Relaxed structures: Sr2UCu2S5

Films of Sr2UCu2S5 with (010) faces were cut to different thicknesses. Each has the bulk's composition, and bare surfaces. The in-plane lattice was held at the bulk's, and all atoms relaxed.

The (010) surface of Sr2UCu2S5 (C2/m), 3.9 Å film, spin-polarized, relaxed in PBEsol:
20
Lattice="12.0451 0.0022 0 -2.6174 8.7829 0 0 0 14.9524" pbc="T T F"
S 6.96 3.052 5.216
S 2.468 5.733 5.216
U 4.714 4.393 5.336
Cu 5.859 1.808 6.627
Cu 3.569 6.978 6.627
S 3.843 2.765 7.024
S 5.585 6.02 7.024
S -1.309 4.391 7.092
Sr 8.795 0.011 7.381
Sr 0.633 8.774 7.381
Sr 1.464 4.401 7.571
Sr 7.964 4.384 7.571
S 6.023 0.001 7.86
S 0.871 1.628 7.928
S 8.557 7.158 7.928
Cu 10.9 2.587 8.325
Cu -1.472 6.198 8.325
U 0 0 9.616
S 9.799 1.343 9.736
S -0.371 7.442 9.736

The (010) surface of Sr2UCu2S5 (C2/m), 3.9 Å film, spin-polarized, relaxed in r2SCAN:
20
Lattice="12.2522 -0.0315 0 -2.6869 8.929 0 0 0 14.9524" pbc="T T F"
S 7.048 3.107 4.966
U 4.783 4.449 4.984
S 2.517 5.791 4.966
Cu 5.925 1.804 6.34
Cu 3.64 7.094 6.34
S 3.833 2.717 6.599
S 5.732 6.181 6.599
Sr 1.489 4.348 7.289
Sr 8.077 4.55 7.289
S -1.343 4.465 7.36
S 6.126 -0.016 7.593
Sr 3.294 0.101 7.663
Sr 6.271 8.797 7.663
S 0.949 1.732 8.353
S 8.616 7.166 8.353
Cu 11.11 2.613 8.612
Cu -1.545 6.284 8.612
U 0 0 9.968
S 9.987 1.31 9.986
S -0.421 7.587 9.986

The (010) surface of Sr2UCu2S5 (C2/m), 5.9 Å film, spin-polarized, relaxed in PBEsol:
30
Lattice="12.0451 0.0022 0 -2.6174 8.7829 0 0 0 16.9048" pbc="T T F"
S 6.533 2.561 6.254
S -1.309 4.391 6.279
S 2.895 6.224 6.254
Sr 3.821 0.22 6.579
S 1.066 1.46 6.625
S 8.361 7.326 6.625
Sr 5.607 8.566 6.579
U 4.714 4.393 6.736
Cu 11.183 2.437 7.032
Cu -1.755 6.348 7.032
U 0 0 8.452
S 6.023 0.001 8.452
S 9.765 1.396 8.452
Cu 5.986 2.257 8.452
S 3.592 2.749 8.452
Sr 8.581 4.191 8.452
Sr 0.847 4.594 8.452
S 5.836 6.036 8.452
Cu 3.441 6.528 8.452
S -0.337 7.389 8.452
Cu 11.183 2.437 9.872
Cu -1.755 6.348 9.872
U 4.714 4.393 10.168
Sr 3.821 0.22 10.326
S 1.066 1.46 10.28
S 8.361 7.326 10.28
Sr 5.607 8.566 10.326
S -1.309 4.391 10.626
S 6.533 2.561 10.651
S 2.895 6.224 10.651

The (010) surface of Sr2UCu2S5 (C2/m), 7.8 Å film, spin-polarized, relaxed in PBEsol:
40
Lattice="12.0451 0.0022 0 -2.6174 8.7829 0 0 0 18.8571" pbc="T T F"
S -1.309 4.391 5.953
S 6.471 2.427 6.3
S 2.957 6.359 6.3
S 1.077 1.629 6.675
U 4.714 4.393 6.69
S 8.35 7.156 6.675
Sr 3.979 0.32 6.895
Cu 11.064 2.443 6.884
Cu -1.636 6.342 6.884
Sr 5.449 8.465 6.895
Sr 8.511 4.206 7.866
Sr 0.916 4.579 7.866
U 0 0 8.332
S 9.791 1.408 8.414
S -0.364 7.377 8.414
Cu 5.927 2.23 8.539
S 3.676 2.889 8.501
S 5.752 5.896 8.501
Cu 3.501 6.556 8.539
S 6.023 0.001 8.977
S -1.309 4.391 9.88
Cu 10.832 2.165 10.318
Cu -1.404 6.62 10.318
S 1.038 1.504 10.356
S 6.967 2.987 10.443
S 2.46 5.798 10.443
S 8.39 7.281 10.356
U 4.714 4.393 10.525
Sr 8.247 0.189 10.991
Sr 1.18 8.596 10.991
Cu 5.695 1.952 11.973
Sr 0.735 4.073 11.962
Sr 8.693 4.712 11.962
Cu 3.733 6.833 11.973
U 0 0 12.167
S 3.637 2.763 12.182
S 5.791 6.022 12.182
S 10.288 1.968 12.557
S -0.86 6.817 12.557
S 6.023 0.001 12.904

The (010) surface of Sr2UCu2S5 (C2/m), 7.8 Å film, spin-polarized, relaxed in r2SCAN:
40
Lattice="12.2522 -0.0315 0 -2.6869 8.929 0 0 0 18.8571" pbc="T T F"
S -1.343 4.465 5.937
S 6.612 2.414 6.267
S 2.953 6.484 6.267
S 1.062 1.649 6.635
U 4.783 4.449 6.584
S 8.503 7.249 6.635
Sr 4.089 0.273 6.879
Cu 11.253 2.459 6.85
Cu -1.688 6.439 6.85
Sr 5.476 8.624 6.879
Sr 8.651 4.221 7.831
Sr 0.914 4.677 7.831
U 0 0 8.299
S 9.983 1.387 8.401
S -0.418 7.511 8.401
Cu 6.028 2.234 8.523
S 3.764 2.947 8.485
S 5.801 5.951 8.485
Cu 3.537 6.664 8.523
S 6.126 -0.016 8.991
S -1.343 4.465 9.866
Cu 11.007 2.183 10.334
Cu -1.442 6.714 10.334
S 1.019 1.502 10.372
S 8.546 7.396 10.372
S 7.052 3.03 10.456
S 2.513 5.867 10.456
U 4.783 4.449 10.558
Sr 8.384 0.196 11.026
Sr 1.182 8.701 11.026
Cu 5.782 1.959 12.007
Sr 0.694 4.176 11.978
Sr 8.871 4.722 11.978
Cu 3.783 6.939 12.007
S 3.72 2.8 12.222
S 5.845 6.098 12.222
U 0 0 12.273
S 10.423 2.003 12.59
S -0.857 6.894 12.59
S 6.126 -0.016 12.92
